Relaxed structures from a DFT study of P on Si's site in Si3N4 (P63/m)

They can include metastable forms and reference structures, such as a clean host or a free molecule. Learned potentials proposed many of the starting structures, and made any amorphous part.

A periodic cell (N96PSi71, charge -3), relaxed in r2SCAN:
168
Lattice="0 13.1731 0 11.4083 6.5866 0 -3.8028 6.5866 -11.6244" pbc="T T T"
P -3.661 7.582 -11.452
N -2.321 8.601 -10.855
N 1.022 10.968 -10.905
N 3.792 10.965 -10.897
Si -2.269 11.642 -10.899
Si 5.371 11.686 -10.898
Si 2.41 12.005 -10.902
N -2.297 13.431 -10.898
N 5.044 13.378 -10.891
N 1.344 15.114 -10.911
Si -0.219 15.849 -10.9
N -2.755 17.584 -10.9
N 0.023 17.551 -10.88
N 4.784 17.622 -10.9
N 7.621 17.685 -10.915
Si 1.607 18.241 -10.89
Si -1.338 18.613 -10.903
Si 6.27 18.565 -10.895
N 1.424 19.964 -10.889
N 5.186 21.75 -10.895
Si 3.591 22.424 -10.899
N 6.226 11.226 -9.451
Si -2.413 14.341 -9.456
Si 2.18 14.678 -9.454
N 3.737 15.361 -9.451
Si 7.814 23.694 -9.453
N -1.382 6.383 -9.435
Si -1.588 8.133 -9.42
N 0.022 8.786 -9.415
Si 0.2 10.503 -9.447
N -1.354 11.234 -9.438
N 2.345 12.95 -9.446
Si 5.173 14.369 -9.423
N -1.024 15.382 -9.435
Si 4.039 17.058 -9.449
N 2.433 17.785 -9.438
N 6.151 19.569 -9.433
Si 1.384 20.913 -9.441
Si 6.017 21.275 -9.445
N 2.8 21.915 -9.44
N 7.606 21.974 -9.442
N 6.415 15.404 -9.294
Si -1.379 5.441 -7.989
N -2.43 8.564 -7.965
Si 3.593 9.251 -7.991
N 1.024 10.985 -7.984
N 3.793 10.961 -7.996
Si -2.224 11.654 -8.009
Si 5.377 11.659 -7.993
Si 2.417 12.011 -7.994
N 5.131 13.349 -7.972
N -2.396 13.392 -7.998
N 1.352 15.131 -7.996
Si 7.352 15.844 -8.048
Si -0.214 15.861 -7.987
N 0.002 17.573 -7.973
N 4.795 17.618 -7.982
Si 1.602 18.235 -7.992
Si 6.223 18.601 -8.004
N 1.416 19.961 -7.984
N 5.185 21.746 -7.986
N 8.62 24.183 -7.99
N 7.604 17.576 -7.947
Si 5.205 14.339 -6.558
Si 2.215 14.692 -6.558
N 3.804 15.371 -6.55
N -1.408 6.383 -6.527
Si 1.374 7.739 -6.536
Si -1.604 8.113 -6.533
N 0 8.782 -6.522
N 2.785 8.751 -6.535
Si 0.203 10.5 -6.54
Si 7.813 10.504 -6.541
N -1.372 11.216 -6.539
N 6.227 11.2 -6.542
N 2.382 12.964 -6.543
N 6.606 15.345 -6.502
N -1.027 15.359 -6.538
Si 4.014 17.088 -6.545
N 2.422 17.786 -6.528
N 6.196 19.558 -6.535
Si 8.986 20.916 -6.547
Si 6.017 21.277 -6.542
N 7.606 21.961 -6.537
N -0.002 4.39 -5.08
Si 1.591 5.065 -5.076
Si -1.38 5.434 -5.077
N 1.4 6.791 -5.082
N 5.179 8.557 -5.087
Si 3.594 9.259 -5.089
N 1.021 10.998 -5.085
N 3.804 10.975 -5.098
N 8.623 11.001 -5.086
Si 5.396 11.661 -5.09
Si 2.423 12.022 -5.09
N 5.219 13.379 -5.092
N 1.379 15.142 -5.112
N 8.995 15.154 -5.067
Si -0.209 15.843 -5.083
Si 7.403 15.845 -5.08
N 4.818 17.59 -5.088
N 7.61 17.567 -5.066
Si 9.198 18.246 -5.089
Si 6.224 18.6 -5.092
N 9.011 19.969 -5.092
Si 2.231 14.711 -3.658
N 3.827 15.368 -3.672
N -1.019 2.169 -3.641
N 2.436 4.635 -3.63
N 6.183 6.374 -3.636
Si 1.376 7.737 -3.624
Si 6.014 8.097 -3.636
N 0.006 8.794 -3.623
N 2.783 8.754 -3.64
N 7.601 8.78 -3.644
Si 0.214 10.513 -3.625
Si 7.82 10.494 -3.631
N 6.237 11.2 -3.641
N 2.41 12.973 -3.643
N 9.993 12.97 -3.625
Si 5.202 14.327 -3.642
Si 9.822 14.697 -3.62
N 6.603 15.343 -3.623
Si 4.014 17.086 -3.633
N 10.036 17.803 -3.629
Si 8.987 20.912 -3.631
N 1.429 15.235 -2.26
Si -0.193 2.66 -2.159
N -0.013 4.389 -2.198
Si 1.585 5.054 -2.156
Si 6.213 5.419 -2.182
N 1.402 6.795 -2.173
N 5.173 8.537 -2.188
Si 3.6 9.255 -2.193
N 1.029 11.022 -2.179
N 3.826 10.955 -2.228
N 8.623 10.988 -2.18
Si 5.403 11.656 -2.186
Si 2.465 12.015 -2.187
Si 10.026 12.02 -2.157
N 5.236 13.375 -2.195
N 8.989 15.167 -2.176
Si 7.392 15.838 -2.168
N 4.822 17.567 -2.182
N 7.596 17.553 -2.172
Si 9.18 18.245 -2.178
N 8.929 19.95 -2.195
N 10.43 8.59 -0.775
N 3.781 15.346 -0.767
Si 3.988 3.878 -0.729
N 2.45 4.649 -0.727
N 6.168 6.37 -0.734
Si 8.94 7.742 -0.718
Si 1.388 7.753 -0.716
Si 6.002 8.095 -0.729
N 0.003 8.804 -0.728
N 2.781 8.793 -0.745
N 7.577 8.797 -0.745
Si 0.214 10.525 -0.723
Si 7.818 10.51 -0.711
N 6.222 11.201 -0.733
N 2.626 12.922 -0.75
N 9.942 12.986 -0.735
Si 5.149 14.323 -0.731
Si 2.113 14.625 -0.741
Si 9.82 14.694 -0.721
N 6.585 15.328 -0.722
N 10.028 17.81 -0.724

A periodic cell (N96PSi71, charge -2, atomic moments summing to 0.5 μB), relaxed in r2SCAN:
168
Lattice="0 13.1731 0 11.4083 6.5866 0 -3.8028 6.5866 -11.6244" pbc="T T T"
N -2.339 8.543 -10.869
N 1.028 10.989 -10.897
N 3.793 10.968 -10.9
Si -2.272 11.642 -10.895
Si 5.374 11.67 -10.903
Si 2.419 12.017 -10.901
N -2.298 13.423 -10.901
N 5.066 13.371 -10.907
N 1.351 15.128 -10.894
Si -0.221 15.852 -10.895
N -2.767 17.577 -10.895
N 0.01 17.562 -10.905
N 4.788 17.615 -10.901
N 7.621 17.667 -10.874
Si 1.599 18.239 -10.903
Si -1.363 18.608 -10.891
Si 6.273 18.561 -10.899
N 1.426 19.965 -10.899
N 5.191 21.748 -10.9
Si 3.603 22.427 -10.902
P 7.616 14.238 -10.565
Si -2.412 14.334 -9.456
Si 4.016 17.098 -9.463
Si -1.535 8.087 -9.421
N 0.045 8.785 -9.42
Si 0.209 10.505 -9.445
N -1.352 11.217 -9.444
N 6.222 11.215 -9.45
N 2.375 12.964 -9.442
Si 5.118 14.313 -9.448
Si 2.195 14.69 -9.444
N 6.63 15.158 -9.437
N -1.021 15.376 -9.429
N 3.777 15.383 -9.434
N 2.421 17.789 -9.442
N -1.288 19.533 -9.422
N 6.143 19.564 -9.434
Si 1.404 20.907 -9.44
Si 6.017 21.272 -9.447
N 2.81 21.917 -9.445
N 7.607 21.965 -9.441
Si 7.814 23.684 -9.447
Si -1.361 5.423 -7.98
N -2.387 8.57 -7.983
Si 3.598 9.254 -7.992
N 1.024 10.994 -7.984
N 3.795 10.968 -7.993
Si -2.218 11.644 -8.018
Si 5.381 11.651 -7.995
Si 2.419 12.016 -7.989
N -2.406 13.377 -8.001
N 5.13 13.358 -7.98
N 1.371 15.133 -7.984
Si -0.207 15.846 -7.981
Si 7.414 15.821 -8.046
N 7.599 17.544 -7.981
N 0.013 17.555 -7.966
N 4.825 17.564 -7.997
Si 1.599 18.235 -7.986
Si 6.226 18.596 -8.012
N 1.432 19.96 -7.981
N 5.187 21.747 -7.988
N 8.624 24.184 -7.991
N 6.598 15.33 -6.561
N -1.397 6.379 -6.53
Si 1.388 7.737 -6.532
Si -1.583 8.105 -6.533
N 0.011 8.78 -6.525
N 2.79 8.757 -6.537
Si 0.204 10.5 -6.541
Si 7.816 10.502 -6.54
N -1.379 11.205 -6.545
N 6.228 11.206 -6.543
N 2.383 12.964 -6.533
Si 5.185 14.322 -6.546
Si 2.212 14.69 -6.533
N -1.02 15.342 -6.538
N 3.804 15.364 -6.534
Si 4.017 17.078 -6.543
N 2.435 17.787 -6.533
N 6.191 19.547 -6.544
Si 8.986 20.907 -6.546
Si 6.017 21.273 -6.544
N 7.607 21.957 -6.542
N 0.001 4.386 -5.088
Si 1.592 5.06 -5.077
Si -1.378 5.428 -5.076
N 1.415 6.788 -5.08
N 5.178 8.555 -5.091
Si 3.594 9.259 -5.087
N 1.013 10.998 -5.085
N 3.8 10.977 -5.091
N 8.621 11.001 -5.087
Si 5.392 11.655 -5.088
Si 2.416 12.017 -5.082
N 5.209 13.377 -5.085
N 1.379 15.144 -5.085
N 8.985 15.142 -5.085
Si -0.213 15.838 -5.076
Si 7.396 15.839 -5.105
N 4.821 17.573 -5.088
N 7.602 17.558 -5.088
Si 9.193 18.243 -5.095
Si 6.22 18.599 -5.092
N 9.005 19.964 -5.093
N 2.428 4.618 -3.627
N 6.178 6.375 -3.641
Si 1.379 7.737 -3.625
Si 6.012 8.102 -3.635
N 0 8.783 -3.633
N 2.778 8.768 -3.638
N 7.599 8.782 -3.642
Si 0.204 10.5 -3.631
Si 7.815 10.497 -3.63
N 6.225 11.199 -3.638
N 2.389 12.969 -3.634
N 9.997 12.965 -3.63
Si 5.183 14.328 -3.634
Si 2.2 14.699 -3.621
Si 9.817 14.686 -3.63
N -1.007 15.334 -3.643
N 6.591 15.338 -3.645
N 3.802 15.364 -3.635
Si 4.007 17.083 -3.63
N 10.029 17.79 -3.638
Si 8.993 20.917 -3.63
N -0.007 4.385 -2.202
Si 1.576 5.055 -2.16
Si 6.22 5.426 -2.185
N 1.414 6.795 -2.175
N 5.161 8.549 -2.19
Si 3.589 9.271 -2.187
N 1.012 11.006 -2.18
N 3.801 10.985 -2.194
N 8.607 11.01 -2.187
Si 5.396 11.653 -2.179
Si 2.417 12.024 -2.177
Si 10.028 12.01 -2.164
N 5.215 13.379 -2.182
N 1.382 15.152 -2.173
N 8.987 15.156 -2.185
Si 7.396 15.836 -2.188
N 7.593 17.547 -2.181
N 4.824 17.575 -2.185
Si 9.177 18.24 -2.188
N 8.919 19.935 -2.211
Si -0.246 2.655 -2.107
Si 8.96 7.763 -0.76
N 10.304 8.709 -0.811
Si 4.005 3.924 -0.724
N 2.442 4.633 -0.727
N 6.162 6.373 -0.733
Si 1.391 7.75 -0.719
Si 5.988 8.1 -0.728
N 0.001 8.793 -0.73
N 2.782 8.793 -0.738
N 7.554 8.782 -0.734
Si 0.205 10.51 -0.721
Si 7.828 10.486 -0.722
N 6.226 11.199 -0.733
N 2.406 12.969 -0.727
N 9.955 12.976 -0.736
Si 5.193 14.329 -0.726
Si 2.229 14.712 -0.728
Si 9.82 14.683 -0.728
N 6.603 15.333 -0.731
N 3.823 15.375 -0.726
N 10.028 17.812 -0.728

A periodic cell (N96PSi71, atomic moments summing to 0.6 μB), relaxed in r2SCAN:
168
Lattice="0 13.1731 0 11.4083 6.5866 0 -3.8028 6.5866 -11.6244" pbc="T T T"
N -2.556 8.584 -10.9
N 1.012 11.003 -10.9
N 3.807 10.982 -10.896
Si -2.224 11.62 -10.901
Si 5.403 11.666 -10.898
Si 2.421 12.018 -10.9
N -2.414 13.35 -10.903
N 5.253 13.399 -10.9
N 1.388 15.153 -10.904
Si -0.205 15.848 -10.909
P 7.242 15.823 -10.9
N 7.573 17.489 -10.898
N -2.788 17.581 -10.898
N -0.011 17.57 -10.902
N 4.796 17.603 -10.898
Si 1.584 18.243 -10.897
Si -1.396 18.613 -10.898
Si 6.205 18.591 -10.896
N 1.393 19.966 -10.893
N 5.172 21.715 -10.893
Si 3.589 22.435 -10.889
N -0.034 8.783 -9.467
N 2.397 12.968 -9.45
Si -2.42 14.319 -9.455
Si 2.228 14.694 -9.455
N -1.014 15.337 -9.464
N -1.443 6.399 -9.45
Si -1.644 8.127 -9.44
N 2.77 8.765 -9.44
Si 0.202 10.498 -9.45
N -1.389 11.191 -9.447
N 6.229 11.201 -9.442
Si 5.215 14.335 -9.427
N 3.823 15.37 -9.448
Si 4.007 17.089 -9.443
N 2.422 17.791 -9.445
N 6.214 19.542 -9.447
Si 1.359 20.919 -9.445
Si 6.018 21.27 -9.444
N 7.608 21.949 -9.448
Si 7.813 23.669 -9.444
N 6.66 15.288 -9.308
Si -1.388 5.44 -7.996
N -2.396 8.578 -7.952
Si 3.594 9.256 -7.991
N 1.014 10.997 -8
N 3.803 10.972 -7.993
Si -2.209 11.654 -7.987
Si 5.394 11.654 -7.987
Si 2.423 12.014 -7.999
N -2.386 13.377 -8.001
N 5.208 13.375 -7.976
N 1.387 15.15 -8.007
Si -0.204 15.848 -8.017
N -0.005 17.569 -8.008
N 4.823 17.588 -7.995
N 7.612 17.566 -7.969
Si 1.588 18.246 -7.995
Si 6.23 18.6 -7.987
N 1.401 19.971 -7.991
N 5.178 21.719 -7.994
N 8.623 24.171 -7.992
Si 7.429 15.847 -7.905
Si 2.226 14.691 -6.557
N -1.009 15.347 -6.571
Si 8.995 20.916 -6.551
N -1.405 6.383 -6.537
Si 1.393 7.743 -6.535
Si -1.57 8.108 -6.516
N 0.018 8.785 -6.528
N 2.796 8.758 -6.536
Si 0.216 10.501 -6.539
Si 7.818 10.499 -6.538
N -1.366 11.207 -6.538
N 6.231 11.199 -6.535
N 2.395 12.964 -6.548
Si 5.198 14.329 -6.525
N 3.815 15.37 -6.545
N 6.598 15.35 -6.474
Si 4.017 17.087 -6.542
N 2.432 17.796 -6.545
N 6.201 19.552 -6.537
Si 6.02 21.276 -6.539
N 7.611 21.955 -6.544
N 0.008 4.392 -5.103
Si 1.599 5.07 -5.091
Si -1.376 5.43 -5.087
N 1.418 6.794 -5.085
N 5.187 8.556 -5.086
Si 3.603 9.261 -5.085
N 1.023 10.999 -5.086
N 3.807 10.977 -5.086
N 8.626 11.001 -5.086
Si 5.398 11.653 -5.082
Si 2.426 12.018 -5.09
N 5.217 13.376 -5.074
N 1.393 15.147 -5.11
N 8.998 15.148 -5.064
Si -0.195 15.847 -5.13
N 4.825 17.589 -5.089
N 7.614 17.566 -5.069
Si 9.204 18.243 -5.086
Si 6.23 18.605 -5.083
N 9.018 19.965 -5.101
Si 7.411 15.849 -5.043
Si 2.235 14.694 -3.659
N -1.009 15.351 -3.699
N 2.436 4.619 -3.639
N 6.196 6.379 -3.629
Si 1.391 7.743 -3.632
Si 6.022 8.105 -3.633
N 0.009 8.781 -3.624
N 2.794 8.762 -3.634
N 7.613 8.784 -3.637
Si 0.214 10.499 -3.633
Si 7.818 10.501 -3.632
N 6.231 11.206 -3.626
N 2.397 12.968 -3.639
N 10.005 12.964 -3.63
Si 5.196 14.328 -3.625
Si 9.827 14.688 -3.616
N 6.6 15.342 -3.604
N 3.822 15.372 -3.644
Si 4.02 17.088 -3.637
N 10.038 17.789 -3.634
Si 8.998 20.918 -3.65
Si -0.176 2.674 -2.269
N 0.006 4.392 -2.201
Si 1.594 5.067 -2.19
Si 6.226 5.428 -2.177
N 1.42 6.791 -2.182
N 5.188 8.562 -2.18
Si 3.598 9.261 -2.18
N 1.019 10.997 -2.179
N 3.797 10.982 -2.173
N 8.625 11.001 -2.178
Si 5.389 11.658 -2.176
Si 2.414 12.027 -2.179
Si 10.032 12.011 -2.181
N 5.202 13.383 -2.17
N 8.983 15.133 -2.164
N 1.407 15.164 -2.223
Si 7.399 15.843 -2.156
N 4.817 17.584 -2.175
N 7.607 17.559 -2.172
Si 9.198 18.241 -2.183
N 9.009 19.963 -2.198
N 10.463 8.702 -0.866
Si 4.004 3.91 -0.726
N 2.413 4.603 -0.73
N 6.199 6.382 -0.727
Si 1.384 7.732 -0.728
Si 9.017 7.749 -0.747
Si 6.03 8.109 -0.73
N 0.004 8.776 -0.722
N 2.789 8.751 -0.73
N 7.625 8.784 -0.73
Si 0.209 10.496 -0.727
Si 7.809 10.502 -0.729
N 6.224 11.204 -0.725
N 2.359 12.985 -0.724
N 10.017 12.954 -0.72
Si 5.162 14.332 -0.717
Si 2.159 14.713 -0.735
Si 9.822 14.682 -0.717
N 3.769 15.369 -0.705
N 6.572 15.351 -0.712
N 10.033 17.789 -0.729

A periodic cell (N48PSi35, charge -3), relaxed in r2SCAN:
84
Lattice="3.8028 -6.5866 5.8122 -7.6055 0 5.8122 -3.8028 -6.5866 -5.8122" pbc="T T T"
N -2.766 -8.742 -2.174
N -6.205 -6.408 -2.19
N -2.335 -4.584 -2.119
N -8.98 -6.826 -0.762
Si -6.164 -5.371 -0.78
N -4.726 -4.44 -0.78
N -1.042 -10.896 -0.743
Si -3.576 -9.238 -0.712
N -5.169 -8.561 -0.736
N -1.371 -6.785 -0.729
Si -1.563 -5.056 -0.735
N -1.336 -1.929 -0.728
N -7.566 -8.778 0.704
N -2.776 -8.728 0.71
N 0.026 -8.714 0.667
Si -8.946 -7.724 0.707
Si -1.386 -7.732 0.715
N -6.189 -6.364 0.691
N -2.372 -4.607 0.744
Si -3.969 -3.938 0.654
N -3.759 -2.202 0.698
Si -2.18 -1.493 0.724
Si -5.95 -8.1 0.758
N 0.417 -11.11 1.696
Si -9.322 -5.063 1.998
N -4.004 -11.068 2.064
Si -6.244 -5.405 2.137
N -4.798 -4.413 2.133
Si -2.563 -11.975 2.22
Si -3.282 -9.496 2.242
N -5.099 -8.585 2.171
N -9.012 -6.809 2.167
N -1.349 -6.774 2.166
Si 1.414 -5.398 2.196
Si -1.557 -5.063 2.178
N -7.614 -4.369 2.165
N 0.028 -4.37 2.203
Si -7.386 -2.684 2.166
Si 0.241 -2.652 2.182
N -1.352 -1.969 2.176
N -1.762 -10.548 2.535
Si -0.186 -10.524 3.328
N -6.264 -11.321 3.63
Si -7.753 -10.485 3.619
N -7.56 -8.762 3.601
N 0.032 -8.762 3.571
Si -5.943 -8.099 3.579
Si 1.604 -8.098 3.625
Si -8.953 -7.722 3.62
Si -1.341 -7.729 3.629
N -6.177 -6.36 3.607
N -2.412 -4.637 3.628
Si -3.999 -3.929 3.588
N -6.578 -2.188 3.624
N -3.782 -2.222 3.593
Si -2.204 -1.522 3.631
Si -5.168 -1.178 3.621
N -2.837 -8.547 3.683
N 1.465 -6.346 3.653
N -3.753 -10.921 4.98
N -4.823 -4.382 5.045
Si -3.572 -9.214 5.067
N -5.152 -8.498 5.088
N -1.318 -6.781 5.092
Si -6.209 -5.413 5.059
Si 1.403 -5.388 5.124
Si -1.579 -5.072 5.091
N -7.57 -4.379 5.119
N 0.002 -4.371 5.08
Si -7.374 -2.67 5.083
Si -5.377 -11.63 5.259
P -7.393 -10.361 6.113
N -2.768 -8.748 6.532
Si -5.978 -8.039 6.521
Si -1.347 -7.769 6.518
N -6.154 -6.329 6.541
N -2.514 -4.705 6.495
Si -4.021 -3.89 6.507
N -6.558 -2.173 6.534
N 1.463 -6.35 6.565
N -5.149 -8.508 7.971
N -1.418 -6.854 7.971
Si -1.714 -5.146 7.978
N -4.814 -4.362 7.978

A periodic cell (N48PSi35, charge -2, atomic moments summing to 0.5 μB), relaxed in r2SCAN:
84
Lattice="3.8028 -6.5866 5.8122 -7.6055 0 5.8122 -3.8028 -6.5866 -5.8122" pbc="T T T"
N -2.784 -8.767 -2.172
N -6.27 -6.411 -2.158
N -2.407 -4.577 -2.188
N -0.982 -11.175 -0.727
Si -3.594 -9.239 -0.708
N -5.19 -8.555 -0.725
N -8.91 -6.812 -0.738
N -1.462 -6.769 -0.733
Si -6.191 -5.43 -0.734
Si -1.6 -5.055 -0.734
N -4.782 -4.436 -0.714
N -1.381 -1.949 -0.726
P 0.011 -12.098 0.393
N -7.597 -8.782 0.737
N -2.82 -8.721 0.729
N 0.011 -8.667 0.715
Si -6.008 -8.1 0.74
Si -1.337 -7.772 0.728
Si -8.97 -7.734 0.732
N -6.19 -6.378 0.734
N -2.407 -4.585 0.733
Si -4.003 -3.919 0.722
N -3.812 -2.201 0.736
Si -2.229 -1.505 0.724
Si -2.439 -11.993 2.208
Si -5.409 -11.651 2.178
N -3.842 -10.97 2.173
Si -3.584 -9.262 2.176
N -5.185 -8.555 2.193
N -9.003 -6.786 2.191
N -1.459 -6.776 2.188
Si -6.215 -5.432 2.185
Si 1.394 -5.424 2.18
Si -1.585 -5.069 2.179
Si -9.176 -5.043 2.187
N -7.582 -4.377 2.182
N -4.806 -4.426 2.183
N 0.005 -4.378 2.182
Si -7.4 -2.653 2.182
Si 0.211 -2.663 2.18
N -1.372 -1.946 2.177
N -1.097 -11.046 2.266
N -6.203 -11.186 3.637
Si -0.238 -10.516 3.563
N -7.613 -8.786 3.643
N -2.794 -8.745 3.632
Si 1.565 -8.114 3.616
Si -1.382 -7.742 3.618
N -6.2 -6.376 3.643
N 1.332 -6.392 3.617
N -2.424 -4.602 3.634
Si -4.009 -3.914 3.632
N -6.583 -2.161 3.64
N -3.803 -2.211 3.61
Si -2.224 -1.519 3.636
Si -5.167 -1.158 3.627
Si -7.8 -10.507 3.697
N -0.014 -8.788 3.659
Si -6.016 -8.111 3.659
Si -8.987 -7.734 3.653
Si -5.331 -11.668 5.065
N -3.757 -10.965 5.07
Si -3.59 -9.245 5.083
N -5.16 -8.541 5.095
N -1.426 -6.785 5.082
Si -6.216 -5.418 5.099
Si 1.313 -5.448 5.081
Si -1.606 -5.063 5.086
N -7.603 -4.376 5.088
N -4.819 -4.386 5.085
N -0.023 -4.368 5.076
Si -7.401 -2.657 5.089
N -6.138 -11.213 6.513
N -2.777 -8.758 6.542
Si -6.077 -8.108 6.541
Si -1.379 -7.735 6.533
N 1.27 -6.385 6.545
N -6.101 -6.329 6.541
N -2.446 -4.622 6.538
N -6.566 -2.184 6.539
Si -4.024 -3.907 6.56
N -5.162 -8.53 7.996
N -1.433 -6.792 7.991
N -4.812 -4.394 8.03

A periodic cell (N48PSi35, charge +1), relaxed in HSE06:
84
Lattice="3.8028 -6.5866 5.8122 -7.6055 0 5.8122 -3.8028 -6.5866 -5.8122" pbc="T T T"
N -2.78 -8.781 -2.178
N -6.17 -6.375 -2.194
N -2.439 -4.636 -2.174
N -0.98 -10.988 -0.655
Si -3.6 -9.266 -0.729
N -5.18 -8.563 -0.729
N -9.032 -6.792 -0.72
N -1.4 -6.814 -0.722
Si -6.227 -5.437 -0.731
Si -1.592 -5.083 -0.717
N -4.832 -4.402 -0.746
N -1.375 -1.988 -0.725
P -0.199 -10.505 0.726
N -0.003 -8.865 0.723
N -7.609 -8.787 0.732
N -2.789 -8.778 0.727
Si -6.018 -8.112 0.723
Si -8.993 -7.755 0.726
Si -1.402 -7.759 0.726
N -6.196 -6.385 0.72
N -2.439 -4.636 0.726
Si -4.02 -3.918 0.724
N -3.804 -2.204 0.721
Si -2.208 -1.544 0.728
N -0.982 -10.985 2.106
Si -2.429 -12.033 2.163
Si -5.393 -11.662 2.174
N -3.794 -10.984 2.184
Si -3.6 -9.264 2.182
N -5.182 -8.564 2.178
N -9.034 -6.794 2.174
N -1.394 -6.813 2.173
Si -6.229 -5.439 2.175
Si 1.378 -5.443 2.184
Si -9.202 -5.075 2.198
Si -1.596 -5.08 2.178
N -7.621 -4.401 2.165
N -4.832 -4.412 2.177
N -0.003 -4.408 2.181
Si -7.39 -2.685 2.181
Si 0.21 -2.692 2.179
N -1.374 -1.985 2.181
N -6.235 -11.208 3.631
Si -7.804 -10.49 3.628
Si -0.196 -10.486 3.634
N -7.608 -8.783 3.641
N -2.779 -8.776 3.632
N 0.007 -8.779 3.615
Si -6.013 -8.108 3.629
Si 1.604 -8.108 3.639
Si -8.995 -7.748 3.628
Si -1.382 -7.747 3.636
N -6.2 -6.387 3.63
N 1.445 -6.377 3.65
N -2.432 -4.631 3.63
Si -4.018 -3.918 3.634
N -6.589 -2.187 3.634
N -3.804 -2.197 3.639
Si -2.21 -1.527 3.629
Si -5.189 -1.162 3.635
Si -5.399 -11.66 5.07
N -3.816 -10.987 5.097
Si -3.589 -9.27 5.086
N -5.182 -8.575 5.083
N -1.402 -6.798 5.086
Si -6.229 -5.446 5.087
Si 1.373 -5.446 5.104
Si -1.593 -5.074 5.083
N -7.61 -4.407 5.085
N -4.825 -4.426 5.092
N 0.008 -4.399 5.089
Si -7.394 -2.691 5.087
N -6.29 -11.182 6.54
N -2.787 -8.768 6.539
Si -5.991 -8.124 6.539
Si -1.381 -7.748 6.54
N -6.217 -6.412 6.545
N 1.421 -6.397 6.54
N -2.426 -4.619 6.539
Si -4.016 -3.918 6.541
N -6.587 -2.193 6.54
N -5.181 -8.576 7.993
N -1.405 -6.798 7.994
N -4.824 -4.42 8.005

A periodic cell (N48PSi35, net moment 1 μB), relaxed in HSE06:
84
Lattice="3.8028 -6.5866 5.8122 -7.6055 0 5.8122 -3.8028 -6.5866 -5.8122" pbc="T T T"
N -2.783 -8.76 -2.179
N -6.209 -6.381 -2.166
N -2.399 -4.607 -2.133
Si -3.981 -3.916 -2.092
N -0.936 -11.057 -0.867
Si -3.593 -9.26 -0.729
N -5.179 -8.56 -0.728
N -9.048 -6.777 -0.727
N -1.389 -6.805 -0.722
Si -6.24 -5.429 -0.713
Si -1.566 -5.075 -0.701
N -4.832 -4.409 -0.669
N -1.37 -1.974 -0.724
P -0.355 -10.536 0.723
N -0.039 -8.869 0.724
N -7.611 -8.778 0.711
N -2.804 -8.74 0.726
Si -6.017 -8.108 0.723
Si -1.394 -7.753 0.728
Si -8.995 -7.735 0.723
N -6.212 -6.385 0.734
N -2.422 -4.626 0.742
N -3.793 -2.194 0.739
Si -2.199 -1.512 0.73
Si -4.01 -3.914 0.762
Si -2.379 -12.01 2.192
Si -5.354 -11.649 2.158
N -3.764 -10.974 2.17
Si -3.592 -9.257 2.18
N -5.177 -8.557 2.176
N -9.043 -6.776 2.172
N -1.392 -6.807 2.182
Si -6.245 -5.432 2.18
Si 1.391 -5.448 2.167
Si -1.577 -5.076 2.185
Si -9.247 -5.049 2.187
N -7.637 -4.394 2.164
N -4.834 -4.415 2.198
N 0.013 -4.399 2.179
Si -7.402 -2.679 2.178
Si 0.213 -2.68 2.181
N -1.372 -1.97 2.186
N -0.935 -11.062 2.315
Si -7.779 -10.496 3.541
N -6.192 -11.175 3.587
N -7.607 -8.775 3.596
N -2.787 -8.76 3.638
Si -6.017 -8.109 3.624
Si 1.593 -8.111 3.637
Si -1.374 -7.75 3.641
Si -8.989 -7.737 3.623
N -6.203 -6.386 3.629
N 1.416 -6.389 3.622
N -2.416 -4.62 3.631
Si -4.008 -3.919 3.634
N -6.591 -2.177 3.628
N -3.81 -2.198 3.638
Si -2.217 -1.519 3.636
Si -5.189 -1.148 3.631
N 0.005 -8.786 3.657
Si -5.441 -11.634 5.075
N -3.833 -10.979 5.11
Si -3.6 -9.265 5.087
N -5.195 -8.575 5.083
N -1.401 -6.793 5.088
Si -6.217 -5.452 5.088
Si 1.421 -5.422 5.07
Si -1.566 -5.066 5.079
N -7.584 -4.398 5.099
N -4.811 -4.436 5.074
N 0.028 -4.391 5.079
Si -7.391 -2.679 5.087
N -6.351 -11.182 6.537
N -2.793 -8.757 6.539
Si -6.034 -8.152 6.536
Si -1.379 -7.746 6.539
N -6.219 -6.422 6.534
N 1.46 -6.365 6.537
N -2.4 -4.601 6.524
Si -3.997 -3.914 6.504
N -6.587 -2.178 6.54
N -4.809 -4.428 7.928
N -5.195 -8.581 7.988
N -1.403 -6.791 7.985
